Crystal record: Ti4NbC3N2 (R-3m)

The starting structure is a calculated one, made by putting other elements into a structure from the Materials Project or the Crystallography Open Database and relaxing it with the learned potential PET-OMat.

r2SCAN: meta-GGA DFT (VASP), gave the structure
PBEsol: plane-wave DFT (VASP), relaxed for itself
SevenNet-0: machine-learned potential, relaxed for itself

Computing times, on virtual CPUs of a shared Intel Xeon server
Method | k-points | One run
r2SCAN (VASP) | 12×12×12 | 3.6 min on 6 CPUs
PBEsol (VASP) | 12×12×12 | 2.4 min on 4 CPUs
OFR2 (VASP) | 12×12×12 | 2.5 min on 6 CPUs
SevenNet-0 | n/a | under 1 s on 1 CPU
One run is the wall time to compute the 10-atom cell from scratch, at fixed geometry with those k-points, plus any analysis of its bands, orbitals and charges, which differs between methods.

The formation energy's elemental references include diamond-cubic C. The density of states is a broadened average over interpolated bands, and can be 20% or more from the value at the Fermi level itself.

data_Ti4NbC3N2
_symmetry_space_group_name_H-M 'R-3m'
_symmetry_Int_Tables_number 166
_cell_length_a 3.059
_cell_length_b 3.059
_cell_length_c 37.546
_cell_angle_alpha 90
_cell_angle_beta 90
_cell_angle_gamma 120
loop_
_atom_site_label
_atom_site_fract_x
_atom_site_fract_y
_atom_site_fract_z
C1 0 0 0.5
C2 0 0 0.2977
N1 0 0 0.1007
Ti1 0 0 0.199
Ti2 0 0 0.4008
Nb1 0 0 0

Property | Method and value
Formation energy (eV/atom) | r2SCAN gives −1.379, PBEsol gives −1.301, SevenNet-0 gives −1.221
Volume per atom (Å³) | r2SCAN gives 10.14, PBEsol gives 9.90, SevenNet-0 gives 10.24
Bulk modulus (GPa) | SevenNet-0 gives 276
Density of states at E_F (states/eV per atom) | r2SCAN gives 0.28, PBEsol gives 0.30

It has no band gap in r2SCAN, and the states at the Fermi level are mainly Ti d.

At 0 K, SevenNet-0 finds no imaginary vibration in a supercell of 40 atoms.